Relaxed structures: Y2Ge3

Films of Y2Ge3 with (001) faces were cut to different thicknesses. Each has the bulk's composition, and bare surfaces. The in-plane lattice was held at the bulk's, and all atoms relaxed.

Y2Ge3 (Immm), relaxed in r2SCAN+SOC:
{"group": "Immm", "cell": {"a": 4.059, "b": 6.418, "c": 8.365}, "sites": [["Ge", "2b", 0, 0.5, 0.5], ["Ge", "4g", 0, 0.3021, 0], ["Y", "4i", 0, 0, 0.2732]]}

The (001) surface of Y2Ge3 (Immm), 4.2 Å film, relaxed in r2SCAN:
5
Lattice="4.0592 0 0 0 6.4156 0 0 0 16.7454" pbc="T T F"
Y 0 0 6.754
Ge 2.03 1.403 8.373
Ge 0 3.208 8.373
Ge 2.03 5.012 8.373
Y 0 0 9.991

The (001) surface of Y2Ge3 (Immm), 4.2 Å film, relaxed in PBEsol:
5
Lattice="4.0119 0 0 0 6.314 0 0 0 16.7454" pbc="T T F"
Y 0 0 6.76
Ge 2.006 1.383 8.373
Ge 0 3.157 8.373
Ge 2.006 4.931 8.373
Y 0 0 9.985

The (001) surface of Y2Ge3 (Immm), 4.2 Å film, relaxed in r2SCAN+SOC:
5
Lattice="4.0599 0 0 0 6.4178 0 0 0 16.7454" pbc="T T F"
Y 0 0 6.755
Ge 2.03 1.403 8.373
Ge 0 3.209 8.373
Ge 2.03 5.015 8.373
Y 0 0 9.991

The (001) surface of Y2Ge3 (Immm), 8.3 Å film, relaxed in r2SCAN:
10
Lattice="4.0592 0 0 0 6.4156 0 0 0 20.9045" pbc="T T F"
Y 0 0 6.71
Ge 2.03 1.368 8.234
Ge 2.03 5.048 8.234
Ge 0 3.208 8.456
Y 0 0 10.185
Y 2.03 3.208 10.72
Ge 2.03 0 12.448
Ge 0 1.84 12.67
Ge 0 4.575 12.67
Y 2.03 3.208 14.194

The (001) surface of Y2Ge3 (Immm), 8.3 Å film, relaxed in PBEsol:
10
Lattice="4.0119 0 0 0 6.314 0 0 0 20.9045" pbc="T T F"
Y 0 0 6.713
Ge 2.006 1.352 8.247
Ge 2.006 4.962 8.247
Ge 0 3.157 8.482
Y 0 0 10.168
Y 2.006 3.157 10.736
Ge 2.006 0 12.423
Ge 0 1.805 12.658
Ge 0 4.509 12.658
Y 2.006 3.157 14.191

The (001) surface of Y2Ge3 (Immm), 8.3 Å film, relaxed in r2SCAN+SOC:
10
Lattice="4.0599 0 0 0 6.4178 0 0 0 20.9045" pbc="T T F"
Y 0 0 6.712
Ge 2.03 1.367 8.236
Ge 2.03 5.05 8.236
Ge 0 3.209 8.455
Y 0 0 10.186
Y 2.03 3.209 10.719
Ge 2.03 0 12.449
Ge 0 1.841 12.669
Ge 0 4.576 12.669
Y 2.03 3.209 14.193

The (001) surface of Y2Ge3 (Immm), 12.5 Å film, relaxed in r2SCAN:
15
Lattice="4.0592 0 0 0 6.4156 0 0 0 25.0635" pbc="T T F"
Y 0 0 6.747
Ge 2.03 1.343 8.277
Ge 0 3.208 8.273
Ge 2.03 5.073 8.277
Y 0 0 10.246
Y 2.03 3.208 10.649
Ge 2.03 0 12.532
Ge 0 1.935 12.532
Ge 0 4.48 12.532
Y 2.03 3.208 14.414
Y 0 0 14.817
Ge 2.03 1.343 16.786
Ge 0 3.208 16.791
Ge 2.03 5.073 16.786
Y 0 0 18.317

The (001) surface of Y2Ge3 (Immm), 12.5 Å film, relaxed in PBEsol:
15
Lattice="4.0119 0 0 0 6.314 0 0 0 25.0635" pbc="T T F"
Y 0 0 6.759
Ge 2.006 1.329 8.305
Ge 0 3.157 8.291
Ge 2.006 4.985 8.305
Y 0 0 10.244
Y 2.006 3.157 10.673
Ge 2.006 0 12.532
Ge 0 1.891 12.532
Ge 0 4.423 12.532
Y 2.006 3.157 14.39
Y 0 0 14.819
Ge 2.006 1.329 16.759
Ge 0 3.157 16.772
Ge 2.006 4.985 16.759
Y 0 0 18.305

The (001) surface of Y2Ge3 (Immm), 12.5 Å film, relaxed in r2SCAN+SOC:
15
Lattice="4.0599 0 0 0 6.4178 0 0 0 25.0635" pbc="T T F"
Y 0 0 6.749
Ge 2.03 1.343 8.279
Ge 0 3.209 8.272
Ge 2.03 5.075 8.279
Y 0 0 10.248
Y 2.03 3.209 10.65
Ge 2.03 0 12.532
Ge 0 1.936 12.532
Ge 0 4.481 12.532
Y 2.03 3.209 14.414
Y 0 0 14.816
Ge 2.03 1.343 16.785
Ge 0 3.209 16.791
Ge 2.03 5.075 16.785
Y 0 0 18.315
